Relaxed structures: MgCdZnS3

In MgCdZnS3, every S atom was replaced by Se or Te. Each began in the structure of MgCdZnS3, and the atoms and the lattice relaxed within its symmetry.

MgCdZnS3 (P3m1), relaxed in PBE (VASP):
{"group": "P3m1", "cell": {"a": 4.016, "c": 9.904}, "sites": [["Cd", "1c", "2/3", "1/3", 0.6594], ["Mg", "1a", 0, 0, 0.0091], ["S", "1a", 0, 0, 0.7613], ["S", "1b", "1/3", "2/3", 0.0905], ["S", "1c", "2/3", "1/3", 0.4012], ["Zn", "1b", "1/3", "2/3", 0.3284]]}

MgCdZnS3 (P3m1), relaxed in WC (SIESTA):
{"group": "P3m1", "cell": {"a": 3.982, "c": 9.832}, "sites": [["Cd", "1c", "2/3", "1/3", 0.6581], ["Mg", "1a", 0, 0, 0.0081], ["S", "1a", 0, 0, 0.7583], ["S", "1b", "1/3", "2/3", 0.0927], ["S", "1c", "2/3", "1/3", 0.4018], ["Zn", "1b", "1/3", "2/3", 0.3309]]}

MgCdZnSe3 (P3m1), relaxed in PBE (VASP):
{"group": "P3m1", "cell": {"a": 4.22, "c": 10.399}, "sites": [["Cd", "1c", "2/3", "1/3", 0.6596], ["Mg", "1a", 0, 0, 0.0084], ["Se", "1a", 0, 0, 0.7595], ["Se", "1b", "1/3", "2/3", 0.0906], ["Se", "1c", "2/3", "1/3", 0.4024], ["Zn", "1b", "1/3", "2/3", 0.3295]]}

MgCdZnSe3 (P3m1), relaxed in WC (SIESTA):
{"group": "P3m1", "cell": {"a": 4.181, "c": 10.292}, "sites": [["Cd", "1c", "2/3", "1/3", 0.6585], ["Mg", "1a", 0, 0, 0.0077], ["Se", "1a", 0, 0, 0.7569], ["Se", "1b", "1/3", "2/3", 0.0923], ["Se", "1c", "2/3", "1/3", 0.4026], ["Zn", "1b", "1/3", "2/3", 0.332]]}

MgCdZnTe3 (P3m1), relaxed in WC (SIESTA):
{"group": "P3m1", "cell": {"a": 4.493, "c": 11.089}, "sites": [["Cd", "1c", "2/3", "1/3", 0.6586], ["Mg", "1a", 0, 0, 0.0051], ["Te", "1a", 0, 0, 0.7528], ["Te", "1b", "1/3", "2/3", 0.0942], ["Te", "1c", "2/3", "1/3", 0.4051], ["Zn", "1b", "1/3", "2/3", 0.3342]]}

MgCdZnSe3 (P3m1), held on the lattice of MgCdZnS3, relaxed in PBE (VASP):
{"group": "P3m1", "cell": {"a": 4.016, "c": 9.904}, "sites": [["Cd", "1c", "2/3", "1/3", 0.657], ["Mg", "1a", 0, 0, 0.0094], ["Se", "1a", 0, 0, 0.762], ["Se", "1b", "1/3", "2/3", 0.0905], ["Se", "1c", "2/3", "1/3", 0.4001], ["Zn", "1b", "1/3", "2/3", 0.3311]]}

MgCdZnSe3 (P3m1), held on the lattice of MgCdZnS3, relaxed in WC (SIESTA):
{"group": "P3m1", "cell": {"a": 3.982, "c": 9.832}, "sites": [["Cd", "1c", "2/3", "1/3", 0.6562], ["Mg", "1a", 0, 0, 0.0085], ["Se", "1a", 0, 0, 0.7603], ["Se", "1b", "1/3", "2/3", 0.0917], ["Se", "1c", "2/3", "1/3", 0.4004], ["Zn", "1b", "1/3", "2/3", 0.3328]]}
